Ba3IrO5 (Immm)

The starting structure is a calculated one, made by putting other elements into a structure from the Materials Project or the Crystallography Open Database and relaxing it with the learned potential PET-OMat.

Quantum ESPRESSO relaxed the cell in PBEsol, with GBRV 1.5 ultrasoft PBEsol pseudopotentials, cutoffs of 45 Ry for the orbitals and 360 Ry for the density, and Gaussian smearing of 0.1 eV. A copy was also relaxed with the machine-learned potential MACE-MPA-0.

Computing times, on virtual CPUs of a shared Intel Xeon server
Method | k-points | One run
PBEsol (Quantum ESPRESSO) | 9×9×9 | 5 min on 8 CPUs
MS-PBEl (VASP) | 9×9×9 | not given
r2SCAN (GPAW) | 9×9×9 | not given
MACE-MPA-0 | n/a | under 1 s on 1 CPU
One run is the wall time to compute the 9-atom cell from scratch, at fixed geometry with those k-points, plus any analysis of its bands, orbitals and charges, which differs between methods.

A machine-learned potential finds that this structure, once disturbed, distorts and gains at least 6 meV per atom. The density of states is a broadened average over interpolated bands, and can be 20% or more from the value at the Fermi level itself.

The crystal is orthorhombic (Immm). Its primitive cell in extended XYZ format, in Å:
9
Lattice="-3.8604 0 0 0 6.1409 0 1.9302 -3.0704 -6.2195" pbc="T T T"
O 0 3.07 0
O -1.93 4.53 -1.474
O 0 -1.46 -4.746
O -1.93 1.611 -1.474
O 0 1.46 -4.746
Ba 0 0 0
Ba 0 3.07 -2.672
Ba -1.93 0 -3.547
Ir -1.93 3.07 0

Property | Method and value
Formation energy (eV/atom) | PBEsol gives −2.129, MACE-MPA-0 gives −2.147
Volume per atom (Å³) | PBEsol gives 16.38, MACE-MPA-0 gives 17.33
Bulk modulus (GPa) | MACE-MPA-0 gives 91
Density of states at E_F (states/eV per atom) | PBEsol gives 0.31

It has no band gap in PBEsol, and the states at the Fermi level are mainly Ir d and O p.

At 0 K, MACE-MPA-0 finds a vibration that is very soft or unstable.